Relaxed structures: TaVIr6Al4

A uniaxial stress strained TaVIr6Al4 along [001]. Positive strain is tensile. The atoms and the rest of the lattice relaxed, so that the only stress is the imposed one.

TaVIr6Al4 (I4/mmm), relaxed in PBEsol (our DFT code):
{"group": "I4/mmm", "cell": {"a": 4.073, "c": 19.926}, "sites": [["Al", "4e", 0, 0, 0.1704], ["Al", "4e", 0, 0, 0.329], ["Ir", "4d", 0, 0.5, 0.25], ["Ir", "8g", 0, 0.5, 0.0918], ["Ta", "2b", 0, 0, 0.5], ["V", "2a", 0, 0, 0]]}

TaVIr6Al4 (I4/mmm), relaxed in rMS-RPBEl (VASP):
{"group": "I4/mmm", "cell": {"a": 4.085, "c": 19.965}, "sites": [["Al", "4e", 0, 0, 0.1705], ["Al", "4e", 0, 0, 0.329], ["Ir", "4d", 0, 0.5, 0.25], ["Ir", "8g", 0, 0.5, 0.0918], ["Ta", "2b", 0, 0, 0.5], ["V", "2a", 0, 0, 0]]}

TaVIr6Al4 (I4/mmm), relaxed in vdW-DF-C09 (SIESTA):
{"group": "I4/mmm", "cell": {"a": 4.089, "c": 20.03}, "sites": [["Al", "4e", 0, 0, 0.1702], ["Al", "4e", 0, 0, 0.3292], ["Ir", "4d", 0, 0.5, 0.25], ["Ir", "8g", 0, 0.5, 0.091], ["Ta", "2b", 0, 0, 0.5], ["V", "2a", 0, 0, 0]]}

TaVIr6Al4 (I4/mmm), -1.2% uniaxial strain along [001], relaxed in PBEsol (our DFT code):
{"group": "I4/mmm", "cell": {"a": 4.089, "c": 19.687}, "sites": [["Al", "4e", 0, 0, 0.1705], ["Al", "4e", 0, 0, 0.3289], ["Ir", "4d", 0, 0.5, 0.25], ["Ir", "8g", 0, 0.5, 0.0922], ["Ta", "2b", 0, 0, 0.5], ["V", "2a", 0, 0, 0]]}

TaVIr6Al4 (I4/mmm), -1.2% uniaxial strain along [001], relaxed in rMS-RPBEl (VASP):
{"group": "I4/mmm", "cell": {"a": 4.101, "c": 19.725}, "sites": [["Al", "4e", 0, 0, 0.1706], ["Al", "4e", 0, 0, 0.3289], ["Ir", "4d", 0, 0.5, 0.25], ["Ir", "8g", 0, 0.5, 0.0921], ["Ta", "2b", 0, 0, 0.5], ["V", "2a", 0, 0, 0]]}

TaVIr6Al4 (I4/mmm), -1.2% uniaxial strain along [001], relaxed in r2SCAN (our DFT code):
{"group": "I4/mmm", "cell": {"a": 4.104, "c": 19.687}, "sites": [["Al", "4e", 0, 0, 0.1706], ["Al", "4e", 0, 0, 0.3287], ["Ir", "4d", 0, 0.5, 0.25], ["Ir", "8g", 0, 0.5, 0.0928], ["Ta", "2b", 0, 0, 0.5], ["V", "2a", 0, 0, 0]]}

TaVIr6Al4 (I4/mmm), +1.2% uniaxial strain along [001], relaxed in PBEsol (our DFT code):
{"group": "I4/mmm", "cell": {"a": 4.057, "c": 20.165}, "sites": [["Al", "4e", 0, 0, 0.1703], ["Al", "4e", 0, 0, 0.3291], ["Ir", "4d", 0, 0.5, 0.25], ["Ir", "8g", 0, 0.5, 0.0914], ["Ta", "2b", 0, 0, 0.5], ["V", "2a", 0, 0, 0]]}

TaVIr6Al4 (I4/mmm), +1.2% uniaxial strain along [001], relaxed in rMS-RPBEl (VASP):
{"group": "I4/mmm", "cell": {"a": 4.069, "c": 20.205}, "sites": [["Al", "4e", 0, 0, 0.1704], ["Al", "4e", 0, 0, 0.3291], ["Ir", "4d", 0, 0.5, 0.25], ["Ir", "8g", 0, 0.5, 0.0915], ["Ta", "2b", 0, 0, 0.5], ["V", "2a", 0, 0, 0]]}

TaVIr6Al4 (I4/mmm), +1.2% uniaxial strain along [001], relaxed in r2SCAN (our DFT code):
{"group": "I4/mmm", "cell": {"a": 4.073, "c": 20.165}, "sites": [["Al", "4e", 0, 0, 0.1705], ["Al", "4e", 0, 0, 0.329], ["Ir", "4d", 0, 0.5, 0.25], ["Ir", "8g", 0, 0.5, 0.0923], ["Ta", "2b", 0, 0, 0.5], ["V", "2a", 0, 0, 0]]}

TaVIr6Al4 (I4/mmm), +2.4% uniaxial strain along [001], relaxed in PBEsol (our DFT code):
{"group": "I4/mmm", "cell": {"a": 4.043, "c": 20.405}, "sites": [["Al", "4e", 0, 0, 0.1703], ["Al", "4e", 0, 0, 0.3292], ["Ir", "4d", 0, 0.5, 0.25], ["Ir", "8g", 0, 0.5, 0.091], ["Ta", "2b", 0, 0, 0.5], ["V", "2a", 0, 0, 0]]}

TaVIr6Al4 (I4/mmm), +2.4% uniaxial strain along [001], relaxed in rMS-RPBEl (VASP):
{"group": "I4/mmm", "cell": {"a": 4.055, "c": 20.444}, "sites": [["Al", "4e", 0, 0, 0.1704], ["Al", "4e", 0, 0, 0.3292], ["Ir", "4d", 0, 0.5, 0.25], ["Ir", "8g", 0, 0.5, 0.091], ["Ta", "2b", 0, 0, 0.5], ["V", "2a", 0, 0, 0]]}

TaVIr6Al4 (I4/mmm), +2.4% uniaxial strain along [001], relaxed in r2SCAN (our DFT code):
{"group": "I4/mmm", "cell": {"a": 4.059, "c": 20.404}, "sites": [["Al", "4e", 0, 0, 0.1704], ["Al", "4e", 0, 0, 0.3291], ["Ir", "4d", 0, 0.5, 0.25], ["Ir", "8g", 0, 0.5, 0.0919], ["Ta", "2b", 0, 0, 0.5], ["V", "2a", 0, 0, 0]]}

TaVIr6Al4 (I4/mmm), +2.4% uniaxial strain along [001], relaxed in HSE06 (our DFT code):
{"group": "I4/mmm", "cell": {"a": 4.048, "c": 20.378}, "sites": [["Al", "4e", 0, 0, 0.1704], ["Al", "4e", 0, 0, 0.3292], ["Ir", "4d", 0, 0.5, 0.25], ["Ir", "8g", 0, 0.5, 0.0927], ["Ta", "2b", 0, 0, 0.5], ["V", "2a", 0, 0, 0]]}

TaVIr6Al4 (I4/mmm), +2.4% uniaxial strain along [001], relaxed in vdW-DF-C09 (SIESTA):
{"group": "I4/mmm", "cell": {"a": 4.059, "c": 20.512}, "sites": [["Al", "4e", 0, 0, 0.1701], ["Al", "4e", 0, 0, 0.3295], ["Ir", "4d", 0, 0.5, 0.25], ["Ir", "8g", 0, 0.5, 0.0902], ["Ta", "2b", 0, 0, 0.5], ["V", "2a", 0, 0, 0]]}

TaVIr6Al4 (I4/mmm), +2.4% uniaxial strain along [001], other dimensions held, relaxed in PBEsol (our DFT code):
{"group": "I4/mmm", "cell": {"a": 4.073, "c": 20.405}, "sites": [["Al", "4e", 0, 0, 0.1702], ["Al", "4e", 0, 0, 0.3292], ["Ir", "4d", 0, 0.5, 0.25], ["Ir", "8g", 0, 0.5, 0.091], ["Ta", "2b", 0, 0, 0.5], ["V", "2a", 0, 0, 0]]}

TaVIr6Al4 (I4/mmm), +2.4% uniaxial strain along [001], other dimensions held, relaxed in rMS-RPBEl (VASP):
{"group": "I4/mmm", "cell": {"a": 4.085, "c": 20.444}, "sites": [["Al", "4e", 0, 0, 0.1704], ["Al", "4e", 0, 0, 0.3292], ["Ir", "4d", 0, 0.5, 0.25], ["Ir", "8g", 0, 0.5, 0.0911], ["Ta", "2b", 0, 0, 0.5], ["V", "2a", 0, 0, 0]]}

TaVIr6Al4 (I4/mmm), +2.4% uniaxial strain along [001], other dimensions held, relaxed in r2SCAN (our DFT code):
{"group": "I4/mmm", "cell": {"a": 4.088, "c": 20.404}, "sites": [["Al", "4e", 0, 0, 0.1704], ["Al", "4e", 0, 0, 0.329], ["Ir", "4d", 0, 0.5, 0.25], ["Ir", "8g", 0, 0.5, 0.0919], ["Ta", "2b", 0, 0, 0.5], ["V", "2a", 0, 0, 0]]}
